Relaxed structures: SiGe

One point defect at a time was put into SiGe: Ge-on-Si antisite (site 2 of 4); Si vacancy (site 3 of 4); Ge vacancy (next to 1 Ge and 3 Si). The perfect cell has 32 atoms. Its lattice was held, and the atoms relaxed.

A neutral Ge-on-Si antisite (site 2 of 4) in SiGe (P3m1), 32-atom cell, relaxed in PBEsol (GPAW):
{"group": "P3m1", "cell": {"a": 7.828, "c": 12.921}, "sites": [["Ge", "1a", 0, 0, 0.2146], ["Ge", "1a", 0, 0, 0.5356], ["Ge", "1c", "2/3", "1/3", 0.282], ["Ge", "1c", "2/3", "1/3", 0.4726], ["Ge", "1c", "2/3", "1/3", 0.7812], ["Ge", "3d", 0.167, 0.3339, 0.2811], ["Ge", "3d", 0.167, 0.3341, 0.7822], ["Ge", "3d", 0.1687, 0.3375, 0.4714], ["Ge", "3d", 0.5002, 0.0005, 0.2141], ["Si", "1a", 0, 0, 0.0273], ["Si", "1a", 0, 0, 0.7214], ["Si", "1c", "2/3", "1/3", 0.9687], ["Si", "3d", 0.0001, 0.5, 0.7181], ["Si", "3d", 0.0002, 0.5001, 0.5352], ["Si", "3d", 0.1669, 0.3337, 0.9696], ["Si", "3d", 0.5002, 0.0004, 0.0272]]}

A neutral Ge vacancy (next to 1 Ge and 3 Si) in SiGe (P3m1), 32-atom cell, spin-polarized, relaxed in PBEsol (GPAW):
{"group": "P3m1", "cell": {"a": 7.828, "c": 12.921}, "sites": [["Ge", "1a", 0, 0, 0.326], ["Ge", "1a", 0, 0, 0.7773], ["Ge", "1b", "1/3", "2/3", 0.2135], ["Ge", "3d", 0.002, 0.501, 0.4691], ["Ge", "3d", 0.3129, 0.1564, 0.2191], ["Ge", "3d", 0.5007, 0.0014, 0.7808], ["Ge", "3d", 0.5019, 0.0039, 0.2787], ["Si", "1a", 0, 0, 0.9654], ["Si", "1b", "1/3", "2/3", 0.0265], ["Si", "1b", "1/3", "2/3", 0.5353], ["Si", "1b", "1/3", "2/3", 0.7188], ["Si", "3d", 0.3277, 0.1638, 0.5289], ["Si", "3d", 0.3294, 0.1647, 0.0293], ["Si", "3d", 0.3349, 0.1674, 0.7122], ["Si", "3d", 0.5004, 0.0009, 0.9702]]}
